Sr2ZnGa3Al4 (P-4m2)

Sr2ZnGa3Al4 was built from La2ZnGa3Al4 (P-4m2) by replacing La by Sr.

The geometry is from r2SCAN (500 eV cutoff) under symmetry constraints. Values from PBEsol follow a separate relaxation.

Computing times, on virtual CPUs of a shared Intel Xeon server
Method | k-points | One run
r2SCAN | 8×8×3 | 1.8 min on 1 CPU
PBEsol | 8×8×3 | 54 s on 1 CPU
r2SCAN+SOC | 8×8×3 | 2.4 min on 2 CPUs
HISS | 8×8×3 | 2 min on 6 CPUs
HSE06 | 8×8×3 | 2 min on 6 CPUs
One run is the wall time to compute the 10-atom cell from scratch, at fixed geometry with those k-points, plus any analysis of its bands, orbitals and charges, which differs between methods.

The resistivity is only the part that phonons cause in a perfect, ordered crystal, by the Boltzmann equation with harmonic phonons and no thermal expansion. In tests, half of 74 compounds measured 1.1 to 2 times r2SCAN's value, or 1.2 to 2.1 times PBEsol's, in part from their defects. A quarter measured more, carbides often several times as much, and a few about a third less than was computed. The mean over directions is the inverse of the mean conductivity, and is near a polycrystal's value.

Method | Formation energy (eV/atom) | Volume per atom (Å³) | Resistivity from phonons at 300 K (mean over directions), in μΩ cm | Bulk modulus (GPa)
r2SCAN | −0.397 | 20.97 | 22.5 | n/a
PBEsol | −0.354 | 20.53 | 22.7 | 59

It has no band gap in r2SCAN. It has none in HISS or HSE06 either.

At 0 K, r2SCAN finds no imaginary vibration in a supercell of 180 atoms.

The crystal is tetragonal (P-4m2). Its primitive cell in JSON:
{"lattice_angstrom": [[4.3621, 0.0, 0.0], [0.0, 4.3621, 0.0], [0.0, 0.0, 11.0189]], "species": ["Al", "Al", "Al", "Al", "Zn", "Ga", "Ga", "Ga", "Sr", "Sr"], "fractional": [[0.5, 0.5, 0.5], [0.0, 0.0, 0.5], [0.0, 0.5, 0.8704], [0.5, 0.0, 0.1296], [0.0, 0.0, 0.0], [0.5, 0.5, 0.0], [0.0, 0.5, 0.6368], [0.5, 0.0, 0.3632], [0.0, 0.5, 0.246], [0.5, 0.0, 0.754]]}